Relaxed structures: MgHg2ZnS4

The amount of As in MgHg2ZnS4 was varied, by putting it in place of one S atom (next to 4 Hg) in cells of 32, 16 and 8 atoms. In each cell the atoms and the lattice relaxed.

As substituting for S (next to 4 Hg) in MgHg2ZnS4 (Pmm2), 6.25% As, relaxed in PBEsol (VASP):
{"group": "Fmm2", "cell": {"a": 7.977, "b": 16.023, "c": 23.226}, "sites": [["As", "4a", 0, 0, 0.1858], ["Hg", "8b", 0.25, 0.25, 0.2519], ["Hg", "8c", 0, 0.1224, 0.6182], ["Hg", "8c", 0, 0.1227, 0.1171], ["Hg", "8d", 0.2451, 0, 0.2566], ["Mg", "8c", 0, 0.1253, 0.8825], ["Mg", "8c", 0, 0.1257, 0.3814], ["S", "4a", 0, 0, 0.4418], ["S", "4a", 0, 0, 0.688], ["S", "4a", 0, 0, 0.9428], ["S", "8c", 0, 0.2483, 0.6847], ["S", "8c", 0, 0.25, 0.9427], ["S", "16e", 0.2481, 0.1256, 0.5496], ["S", "16e", 0.2482, 0.1272, 0.8219], ["Zn", "8b", 0.25, 0.25, 0.4962], ["Zn", "8d", 0.249, 0, 0.4965]]}

As substituting for S (next to 4 Hg) in MgHg2ZnS4 (Pmm2), 12.5% As, relaxed in PBEsol (VASP):
16
Lattice="-3.9738 3.9831 0 -3.9738 -3.9831 0 3.9738 0 11.7876" pbc="T T T"
As -3.974 -1.992 1.508
S -3.974 1.992 1.512
Hg -2.011 -1.992 3.143
Hg -1.963 1.992 3.143
S -5.961 0 4.74
S -1.987 0 4.74
Zn -3.974 -0.008 5.994
Zn 0 0.008 5.994
S 0 -1.992 7.234
S 0 1.992 7.258
Mg -1.977 -1.992 8.67
Mg -1.996 1.992 8.67
S -1.987 0 10.068
S 1.987 0 10.068
Hg -3.974 0.015 11.674
Hg 0 -0.015 11.674

As substituting for S (next to 4 Hg) in MgHg2ZnS4 (Pmm2), 25% As, spin-polarized, relaxed in PBEsol (VASP):
8
Lattice="3.9265 0 0 0 3.9325 0 0 0 12.1595" pbc="T T T"
As 0 1.966 1.559
Hg 1.963 1.966 3.287
S 1.963 0 4.922
Zn 0 0 6.201
S 0 1.966 7.477
Mg 1.963 1.966 8.925
S 1.963 0 10.352
Hg 0 0 11.994
